Computed properties of Mo2Al (P-3m1)

The starting structure is a calculated one from the Alexandria database (agm003157869).

We optimised the atoms and lattice with plane-wave r2SCAN in our DFT code, keeping the symmetry. We then ran the hybrid HSE06 (our DFT code) on the result. For comparison we relaxed it with PBEsol (our DFT code) and the machine-learned potential PET-MAD-S 1.6.

Computing times, on virtual CPUs of a shared AMD EPYC server
Method | k-points | One run
r2SCAN (our DFT code) | 11×11×15 | 18 s on 1 CPU
r2SCAN (VASP) | 11×11×15 | not given
PBEsol (our DFT code) | 11×11×15 | 13 s on 1 CPU
v2-sregTM (VASP) | 11×11×15 | not given
r2SCAN+SOC (our DFT code) | 11×11×15 | 58 s on 2 CPUs
HSE12s (our DFT code) | 10×10×14 | 30 s on 4 CPUs
HSE06 (our DFT code) | 10×10×14 | 27 s on 4 CPUs
PET-MAD-S 1.6 | n/a | under 1 s on 1 CPU
One run is the wall time to compute the 3-atom cell from scratch, at fixed geometry with those k-points, plus any analysis of its bands, orbitals and charges, which differs between methods.

The Fermi velocity is from interpolated bands, which at times puts it 10 to 20% too low. HSE06 tends to make a metal's bands too wide and its moments too large, so a GGA is often nearer to measurement. The density of states is a broadened average over interpolated bands, and can be 20% or more from the value at the Fermi level itself.

The crystal is trigonal (P-3m1). Its primitive cell in JSON:
{"lattice_angstrom": [[4.4206, 0.0, 0.0], [-2.2103, 3.8283, 0.0], [0.0, 0.0, 2.7158]], "species": ["Al", "Mo", "Mo"], "fractional": [[0.0, 0.0, 0.0], [0.3333, 0.6667, 0.3774], [0.6667, 0.3333, 0.6226]]}

At 0 K, PBEsol finds no imaginary vibration at the zone centre.

Property | r2SCAN | HSE06 | PBEsol | PET-MAD-S 1.6
Formation energy (eV/atom) | −0.189 | n/a | −0.147 | −0.287
Volume per atom (Å³) | 15.32 | n/a | 15.07 | 15.34
Bulk modulus (GPa) | n/a | n/a | 218 | 217
Density of states at E_F (states/eV per atom) | 0.47 | 0.38 | 0.51 | n/a
Shear modulus (GPa) | n/a | n/a | 89 | 120
Debye temperature from elasticity (K) | n/a | n/a | 450 | 520
Highest phonon at Γ (cm⁻¹) | n/a | n/a | 308 | 333
Mean Fermi velocity (10⁵ m/s) | 6.3 | 7.3 | 5.9 | n/a

It has no band gap in r2SCAN, and the states at the Fermi level are mainly Mo d. It has none in HSE12s or HSE06 either. The force field EAM disagrees on the bulk modulus, giving 145 GPa.